Relaxed structures: ScZrSi

In ScZrSi, one Si atom in 18 (next to 6 Sc and 3 Zr) was replaced by Al or Ge. All runs used one cell of 54 atoms, in which the atoms and the lattice relaxed.

ScZrSi (P31m), relaxed in r2SCAN:
{"group": "P31m", "cell": {"a": 7.358, "c": 3.769}, "sites": [["Sc", "3c", 0, 0.7392, 0], ["Si", "1a", 0, 0, 0.4999], ["Si", "2b", "1/3", "2/3", 0], ["Zr", "3c", 0, 0.403, 0.5001]]}

ScZrSi (P31m), relaxed in PBEsol:
{"group": "P31m", "cell": {"a": 7.297, "c": 3.716}, "sites": [["Sc", "3c", 0, 0.2614, 0.0001], ["Si", "1a", 0, 0, 0.5002], ["Si", "2b", "1/3", "2/3", 0.9999], ["Zr", "3c", 0, 0.5961, 0.4999]]}

ScZrSi (P31m), relaxed in r2SCAN+SOC:
{"group": "P31m", "cell": {"a": 7.357, "c": 3.769}, "sites": [["Sc", "3c", 0, 0.2608, 0], ["Si", "1a", 0, 0, 0.5001], ["Si", "2b", "1/3", "2/3", 0], ["Zr", "3c", 0, 0.597, 0.4999]]}

ScZrSi (P31m), relaxed in HSE06:
{"group": "P31m", "cell": {"a": 7.343, "c": 3.762}, "sites": [["Sc", "3c", 0, 0.7385, 0.9999], ["Si", "1a", 0, 0, 0.4998], ["Si", "2b", "1/3", "2/3", 0.0001], ["Zr", "3c", 0, 0.4016, 0.5001]]}

ScZrSi (P31m), relaxed in HSEsol:
{"group": "P31m", "cell": {"a": 7.302, "c": 3.724}, "sites": [["Sc", "3c", 0, 0.7382, 0.9999], ["Si", "1a", 0, 0, 0.4998], ["Si", "2b", "1/3", "2/3", 0.0001], ["Zr", "3c", 0, 0.4018, 0.5001]]}

Al substituting for Si (next to 6 Sc and 3 Zr) in ScZrSi (P31m), 1 in 18, relaxed in r2SCAN:
{"group": "R3m", "cell": {"a": 12.775, "c": 22.614}, "sites": [["Al", "3a", 0, 0, 0.9169], ["Sc", "9b", 0.0863, 0.1726, 0.3333], ["Sc", "9b", 0.0866, 0.1732, 0.1664], ["Sc", "9b", 0.0869, 0.1738, 0.6666], ["Sc", "9b", 0.087, 0.1741, 0.5005], ["Sc", "9b", 0.0889, 0.1778, 0.8314], ["Sc", "9b", 0.0894, 0.1789, 0.0018], ["Si", "3a", 0, 0, 0.0829], ["Si", "3a", 0, 0, 0.2498], ["Si", "3a", 0, 0, 0.4171], ["Si", "3a", 0, 0, 0.5835], ["Si", "3a", 0, 0, 0.7499], ["Si", "18c", 0.0001, 0.3344, 0.8333], ["Si", "18c", 0.0001, 0.3348, 0], ["Zr", "9b", 0.1986, 0.3972, 0.2501], ["Zr", "9b", 0.1987, 0.3974, 0.5835], ["Zr", "9b", 0.1988, 0.3977, 0.4163], ["Zr", "9b", 0.1991, 0.3981, 0.9163], ["Zr", "9b", 0.1992, 0.3983, 0.7496], ["Zr", "9b", 0.1997, 0.3993, 0.0842]]}

Al substituting for Si (next to 6 Sc and 3 Zr) in ScZrSi (P31m), 1 in 18, relaxed in PBEsol:
{"group": "R3m", "cell": {"a": 12.676, "c": 22.275}, "sites": [["Al", "3a", 0, 0, 0.9169], ["Sc", "9b", 0.0866, 0.1731, 0.3333], ["Sc", "9b", 0.0868, 0.1736, 0.1664], ["Sc", "9b", 0.0872, 0.1743, 0.6665], ["Sc", "9b", 0.0873, 0.1747, 0.5005], ["Sc", "9b", 0.0891, 0.1782, 0.8314], ["Sc", "9b", 0.0897, 0.1794, 0.0018], ["Si", "3a", 0, 0, 0.0827], ["Si", "3a", 0, 0, 0.2498], ["Si", "3a", 0, 0, 0.4171], ["Si", "3a", 0, 0, 0.5834], ["Si", "3a", 0, 0, 0.75], ["Si", "18c", 0.0001, 0.3348, 0.0001], ["Si", "18c", 0.0001, 0.3344, 0.8332], ["Zr", "9b", 0.1982, 0.3964, 0.5835], ["Zr", "9b", 0.1983, 0.3967, 0.2501], ["Zr", "9b", 0.1986, 0.3971, 0.4163], ["Zr", "9b", 0.1988, 0.3976, 0.9163], ["Zr", "9b", 0.1989, 0.3978, 0.7496], ["Zr", "9b", 0.1995, 0.399, 0.0841]]}

Al substituting for Si (next to 6 Sc and 3 Zr) in ScZrSi (P31m), 1 in 18, relaxed in r2SCAN+SOC:
{"group": "R3m", "cell": {"a": 12.775, "c": 22.609}, "sites": [["Al", "3a", 0, 0, 0.9169], ["Sc", "9b", 0.0863, 0.1726, 0.3333], ["Sc", "9b", 0.0866, 0.1732, 0.1664], ["Sc", "9b", 0.0869, 0.1739, 0.6666], ["Sc", "9b", 0.087, 0.1741, 0.5005], ["Sc", "9b", 0.0889, 0.1778, 0.8314], ["Sc", "9b", 0.0895, 0.179, 0.0019], ["Si", "3a", 0, 0, 0.083], ["Si", "3a", 0, 0, 0.2498], ["Si", "3a", 0, 0, 0.4171], ["Si", "3a", 0, 0, 0.5834], ["Si", "3a", 0, 0, 0.7498], ["Si", "18c", 0.0001, 0.3344, 0.8333], ["Si", "18c", 0.0001, 0.3348, 0], ["Zr", "9b", 0.1986, 0.3972, 0.2501], ["Zr", "9b", 0.1988, 0.3976, 0.5835], ["Zr", "9b", 0.1989, 0.3977, 0.4163], ["Zr", "9b", 0.1991, 0.3982, 0.9163], ["Zr", "9b", 0.1992, 0.3984, 0.7496], ["Zr", "9b", 0.1997, 0.3994, 0.0842]]}

Al substituting for Si (next to 6 Sc and 3 Zr) in ScZrSi (P31m), 1 in 18, relaxed in HSE06:
{"group": "R3m", "cell": {"a": 12.755, "c": 22.55}, "sites": [["Al", "3a", 0, 0, 0.9165], ["Sc", "9b", 0.0868, 0.1736, 0.5002], ["Sc", "9b", 0.0868, 0.1737, 0.334], ["Sc", "9b", 0.0871, 0.1742, 0.1661], ["Sc", "9b", 0.0871, 0.1743, 0.6666], ["Sc", "9b", 0.0897, 0.1794, 0.8314], ["Sc", "9b", 0.0899, 0.1798, 0.0016], ["Si", "3a", 0, 0, 0.0829], ["Si", "3a", 0, 0, 0.2501], ["Si", "3a", 0, 0, 0.417], ["Si", "3a", 0, 0, 0.5835], ["Si", "3a", 0, 0, 0.7499], ["Si", "18c", 0.0015, 0.3335, 0.167], ["Si", "18c", 0.0015, 0.3333, 0.3331], ["Zr", "9b", 0.199, 0.398, 0.2497], ["Zr", "9b", 0.1994, 0.3987, 0.5834], ["Zr", "9b", 0.1996, 0.3993, 0.4168], ["Zr", "9b", 0.1997, 0.3993, 0.0845], ["Zr", "9b", 0.2001, 0.4002, 0.749], ["Zr", "9b", 0.2003, 0.4006, 0.9167]]}

Al substituting for Si (next to 6 Sc and 3 Zr) in ScZrSi (P31m), 1 in 18, relaxed in HSEsol:
{"group": "R3m", "cell": {"a": 12.687, "c": 22.314}, "sites": [["Al", "3a", 0, 0, 0.9164], ["Sc", "9b", 0.0869, 0.1739, 0.3339], ["Sc", "9b", 0.087, 0.174, 0.5002], ["Sc", "9b", 0.0872, 0.1744, 0.1662], ["Sc", "9b", 0.0873, 0.1745, 0.6666], ["Sc", "9b", 0.09, 0.18, 0.8314], ["Sc", "9b", 0.0901, 0.1803, 0.0015], ["Si", "3a", 0, 0, 0.0828], ["Si", "3a", 0, 0, 0.25], ["Si", "3a", 0, 0, 0.417], ["Si", "3a", 0, 0, 0.5835], ["Si", "3a", 0, 0, 0.75], ["Si", "18c", 0.0015, 0.3335, 0.1669], ["Si", "18c", 0.0015, 0.3334, 0.3331], ["Zr", "9b", 0.199, 0.3981, 0.2498], ["Zr", "9b", 0.1993, 0.3986, 0.5834], ["Zr", "9b", 0.1996, 0.3993, 0.4168], ["Zr", "9b", 0.1997, 0.3994, 0.0844], ["Zr", "9b", 0.2001, 0.4003, 0.749], ["Zr", "9b", 0.2002, 0.4005, 0.9167]]}

Ge substituting for Si (next to 6 Sc and 3 Zr) in ScZrSi (P31m), 1 in 18, relaxed in r2SCAN:
{"group": "R3m", "cell": {"a": 12.751, "c": 22.611}, "sites": [["Ge", "3a", 0, 0, 0.9166], ["Sc", "9b", 0.0867, 0.1735, 0.6668], ["Sc", "9b", 0.0868, 0.1735, 0.4999], ["Sc", "9b", 0.0869, 0.1738, 0.1665], ["Sc", "9b", 0.087, 0.1741, 0.3334], ["Sc", "9b", 0.0873, 0.1745, 0.0001], ["Sc", "9b", 0.0874, 0.1748, 0.8332], ["Si", "3a", 0, 0, 0.0832], ["Si", "3a", 0, 0, 0.25], ["Si", "3a", 0, 0, 0.4165], ["Si", "3a", 0, 0, 0.5834], ["Si", "3a", 0, 0, 0.7503], ["Si", "18c", 0.0002, 0.3335, 0.3333], ["Si", "18c", 0.0002, 0.3335, 0.1667], ["Zr", "9b", 0.1978, 0.3957, 0.5834], ["Zr", "9b", 0.199, 0.398, 0.7497], ["Zr", "9b", 0.199, 0.398, 0.417], ["Zr", "9b", 0.199, 0.398, 0.0833], ["Zr", "9b", 0.1991, 0.3983, 0.2499], ["Zr", "9b", 0.1993, 0.3986, 0.9168]]}

Ge substituting for Si (next to 6 Sc and 3 Zr) in ScZrSi (P31m), 1 in 18, relaxed in PBEsol:
{"group": "R3m", "cell": {"a": 12.648, "c": 22.295}, "sites": [["Ge", "3a", 0, 0, 0.9166], ["Sc", "9b", 0.087, 0.1739, 0.6668], ["Sc", "9b", 0.087, 0.1739, 0.4999], ["Sc", "9b", 0.0871, 0.1742, 0.1665], ["Sc", "9b", 0.0872, 0.1744, 0.3334], ["Sc", "9b", 0.0875, 0.175, 0.0001], ["Sc", "9b", 0.0876, 0.1752, 0.8332], ["Si", "3a", 0, 0, 0.0832], ["Si", "3a", 0, 0, 0.25], ["Si", "3a", 0, 0, 0.4165], ["Si", "3a", 0, 0, 0.5833], ["Si", "3a", 0, 0, 0.7503], ["Si", "18c", 0.0002, 0.3335, "1/3"], ["Si", "18c", 0.0002, 0.3334, 0.1667], ["Zr", "9b", 0.1977, 0.3953, 0.5833], ["Zr", "9b", 0.1987, 0.3974, 0.4169], ["Zr", "9b", 0.1987, 0.3974, 0.7497], ["Zr", "9b", 0.1987, 0.3975, 0.0833], ["Zr", "9b", 0.1988, 0.3976, 0.2499], ["Zr", "9b", 0.199, 0.3979, 0.9168]]}

Ge substituting for Si (next to 6 Sc and 3 Zr) in ScZrSi (P31m), 1 in 18, relaxed in r2SCAN+SOC:
{"group": "R3m", "cell": {"a": 12.751, "c": 22.609}, "sites": [["Ge", "3a", 0, 0, 0.9166], ["Sc", "9b", 0.0868, 0.1735, 0.6668], ["Sc", "9b", 0.0868, 0.1735, 0.4999], ["Sc", "9b", 0.0869, 0.1738, 0.1665], ["Sc", "9b", 0.087, 0.1741, 0.3334], ["Sc", "9b", 0.0873, 0.1745, 0.0001], ["Sc", "9b", 0.0874, 0.1748, 0.8333], ["Si", "3a", 0, 0, 0.0832], ["Si", "3a", 0, 0, 0.25], ["Si", "3a", 0, 0, 0.4165], ["Si", "3a", 0, 0, 0.5834], ["Si", "3a", 0, 0, 0.7503], ["Si", "18c", 0.0002, 0.3335, 0.3333], ["Si", "18c", 0.0002, 0.3335, 0.1667], ["Zr", "9b", 0.1978, 0.3957, 0.5834], ["Zr", "9b", 0.199, 0.398, 0.7497], ["Zr", "9b", 0.199, 0.398, 0.417], ["Zr", "9b", 0.199, 0.3981, 0.0833], ["Zr", "9b", 0.1991, 0.3983, 0.2499], ["Zr", "9b", 0.1994, 0.3987, 0.9168]]}

Ge substituting for Si (next to 6 Sc and 3 Zr) in ScZrSi (P31m), 1 in 18, relaxed in HSE06:
{"group": "R3m", "cell": {"a": 12.728, "c": 22.564}, "sites": [["Ge", "3a", 0, 0, 0.9166], ["Sc", "9b", 0.0869, 0.1739, 0.6669], ["Sc", "9b", 0.0871, 0.1741, 0.4999], ["Sc", "9b", 0.0872, 0.1744, 0.1664], ["Sc", "9b", 0.0874, 0.1748, 0.3334], ["Sc", "9b", 0.0874, 0.1749, 0.0001], ["Sc", "9b", 0.0875, 0.1751, 0.8332], ["Si", "3a", 0, 0, 0.0831], ["Si", "3a", 0, 0, 0.2499], ["Si", "3a", 0, 0, 0.4165], ["Si", "3a", 0, 0, 0.5834], ["Si", "3a", 0, 0, 0.7503], ["Si", "18c", 0, 0.3332, 0.5001], ["Si", "18c", 0, 0.3332, 0.6666], ["Zr", "9b", 0.1982, 0.3965, 0.5834], ["Zr", "9b", 0.1994, 0.3987, 0.417], ["Zr", "9b", 0.1994, 0.3988, 0.7497], ["Zr", "9b", 0.1996, 0.3991, 0.0833], ["Zr", "9b", 0.1996, 0.3992, 0.2499], ["Zr", "9b", 0.1999, 0.3998, 0.9167]]}

Ge substituting for Si (next to 6 Sc and 3 Zr) in ScZrSi (P31m), 1 in 18, relaxed in HSEsol:
{"group": "R3m", "cell": {"a": 12.657, "c": 22.337}, "sites": [["Ge", "3a", 0, 0, 0.9166], ["Sc", "9b", 0.0871, 0.1742, 0.6669], ["Sc", "9b", 0.0872, 0.1743, 0.4999], ["Sc", "9b", 0.0873, 0.1747, 0.1664], ["Sc", "9b", 0.0875, 0.175, 0], ["Sc", "9b", 0.0875, 0.175, 0.3334], ["Sc", "9b", 0.0876, 0.1752, 0.8333], ["Si", "3a", 0, 0, 0.0831], ["Si", "3a", 0, 0, 0.2499], ["Si", "3a", 0, 0, 0.4164], ["Si", "3a", 0, 0, 0.5833], ["Si", "3a", 0, 0, 0.7503], ["Si", "18c", 0, 0.3332, 0.5001], ["Si", "18c", 0.0001, 0.3332, 0.6666], ["Zr", "9b", 0.1983, 0.3965, 0.5834], ["Zr", "9b", 0.1994, 0.3987, 0.4171], ["Zr", "9b", 0.1994, 0.3987, 0.7497], ["Zr", "9b", 0.1995, 0.399, 0.0833], ["Zr", "9b", 0.1996, 0.3992, 0.2499], ["Zr", "9b", 0.1998, 0.3996, 0.9168]]}
